Relaxed structures: CrPtF6

In CrPtF6, the spins of the Cr atoms were started parallel, alternating in sign from one plane of Cr to the next, or absent. The atoms, the lattice and the sizes of the moments relaxed in each state.

CrPtF6 (P-1), spins ferromagnetic, relaxed in PBEsol:
{"group": "P-1", "cell": {"a": 4.884, "b": 5.014, "c": 5.293, "alpha": 63.67, "beta": 89.79, "gamma": 61.5}, "sites": [["Cr", "1a", 0, 0, 0], ["F", "2i", 0.0585, 0.5648, 0.2211], ["F", "2i", 0.2505, 0.8433, 0.7611], ["F", "2i", 0.3878, 0.8464, 0.2507], ["Pt", "1f", 0.5, 0, 0.5]]}

CrPtF6 (P-1), spins alternating (001) planes, relaxed in PBEsol:
{"group": "P-1", "cell": {"a": 4.902, "b": 5.039, "c": 9.5, "alpha": 87.87, "beta": 75.3, "gamma": 60.96}, "sites": [["Cr", "1a", 0, 0, 0], ["Cr", "1g", 0, 0.5, 0.5], ["F", "2i", 0.064, 0.6738, 0.8882], ["F", "2i", 0.0764, 0.1642, 0.3869], ["F", "2i", 0.2466, 0.229, 0.6222], ["F", "2i", 0.2492, 0.723, 0.1192], ["F", "2i", 0.388, 0.9738, 0.8764], ["F", "2i", 0.3906, 0.471, 0.3755], ["Pt", "2i", 0.498, 0.2537, 0.7514]]}

CrPtF6 (P-1), spins alternating (010) planes, relaxed in PBEsol:
{"group": "P-1", "cell": {"a": 4.9, "b": 4.987, "c": 5.301, "alpha": 63.54, "beta": 89.69, "gamma": 61.68}, "sites": [["Cr", "1a", 0, 0, 0], ["F", "2i", 0.0587, 0.5621, 0.2222], ["F", "2i", 0.2493, 0.8436, 0.7608], ["F", "2i", 0.3853, 0.8489, 0.2493], ["Pt", "1f", 0.5, 0, 0.5]]}

CrPtF6 (P-1), spins alternating (100) planes, relaxed in PBEsol:
{"group": "P-1", "cell": {"a": 5.037, "b": 5.294, "c": 8.57, "alpha": 75.16, "beta": 88.18, "gamma": 63.74}, "sites": [["Cr", "1a", 0, 0, 0], ["Cr", "1f", 0.5, 0, 0.5], ["F", "2i", 0.0278, 0.2423, 0.1234], ["F", "2i", 0.0433, 0.2474, 0.8059], ["F", "2i", 0.0896, 0.2273, 0.4628], ["F", "2i", 0.4066, 0.7776, 0.0323], ["F", "2i", 0.458, 0.7506, 0.6952], ["F", "2i", 0.4684, 0.7608, 0.3748], ["Pt", "2i", 0.2529, 0.4976, 0.7511]]}

CrPtF6 (P-1), no spin, relaxed in PBEsol:
{"group": "P-1", "cell": {"a": 4.833, "b": 5.204, "c": 5.429, "alpha": 113.69, "beta": 113.31, "gamma": 90.14}, "sites": [["Cr", "1a", 0, 0, 0], ["F", "2i", 0.0108, 0.1853, 0.3507], ["F", "2i", 0.2208, 0.742, 0.1256], ["F", "2i", 0.3751, 0.2334, 0.1308], ["Pt", "1e", 0.5, 0.5, 0]]}
